Rh6SnSb (Fm-3m)

The starting structure is a calculated one, made by putting other elements into a structure from the Materials Project or the Crystallography Open Database and relaxing it with the learned potential PET-OMat.

Method
Structure relaxed by r2SCAN in our DFT code. Also run on that structure: the hybrid HSE06 (our DFT code) and PBEsol+SOC (GPAW). Relaxed separately: PBEsol (our DFT code).

Computing times, on virtual CPUs of a shared AMD EPYC server
Method | k-points | One run
r2SCAN (our DFT code) | 8×8×8 | 31 s on 1 CPU
PBEsol (our DFT code) | 8×8×8 | 19 s on 1 CPU
PBEsol+SOC (GPAW) | 8×8×8 | not given
TPSS (VASP) | 8×8×8 | not given
mBEEF (VASP) | 8×8×8 | not given
HSE06 (our DFT code) | 7×7×7 | 31 s on 8 CPUs
RPA@r2SCAN (VASP) | n/a | not given
One run is the wall time to compute the 8-atom cell from scratch, at fixed geometry with those k-points, plus any analysis of its bands, orbitals and charges, which differs between methods. The RPA's time for a cell covers about twenty starts of its program, on the primitive cell and several k-meshes, which count as one run.

The resistivity is only the part that phonons cause in a perfect, ordered crystal, by the Boltzmann equation with harmonic phonons and no thermal expansion. In tests, half of 74 compounds measured 1.1 to 2 times r2SCAN's value, or 1.2 to 2.1 times PBEsol's, in part from their defects. A quarter measured more, carbides often several times as much, and a few about a third less than was computed. HSE06 tends to make a metal's bands too wide and its moments too large, so a GGA is often nearer to measurement. The density of states is a broadened average over interpolated bands, and can be 20% or more from the value at the Fermi level itself.

Properties
Property | Method and value
Formation energy (eV/atom) | r2SCAN gives −0.251, PBEsol gives −0.249
Volume per atom (Å³) | r2SCAN gives 15.12, PBEsol gives 14.89
Resistivity from phonons at 300 K (mean over directions), in μΩ cm | r2SCAN gives 31.3, PBEsol gives 29.6
Bulk modulus (GPa) | PBEsol gives 234
Density of states at E_F (states/eV per atom) | r2SCAN gives 0.83, HSE06 gives 0.51, PBEsol gives 0.94, PBEsol+SOC gives 0.97
Shear modulus (GPa) | PBEsol gives 97

It has no band gap in r2SCAN, and the states at the Fermi level are mainly Rh d. It has none in HSE06 either.

Stability
At 0 K, r2SCAN finds no imaginary vibration in a supercell of 64 atoms. The RPA's numerical error is about 5 meV per atom in a crystal with a clear gap and 15 in one without, or at times three times that, so it doesn't resolve smaller differences. In RPA@r2SCAN (VASP), at the r2SCAN geometry, this crystal's formation energy from the elements is −0.275 eV/atom.

Structure
{"space_group": "Fm-3m (No. 225)", "abc_angstrom": [7.851, 7.851, 7.851], "angles": [90, 90, 90], "sites": [["Rh", "24d", 0, 0.25, 0.25], ["Sn", "4a", 0, 0, 0], ["Sb", "4b", 0, 0, 0.5]]}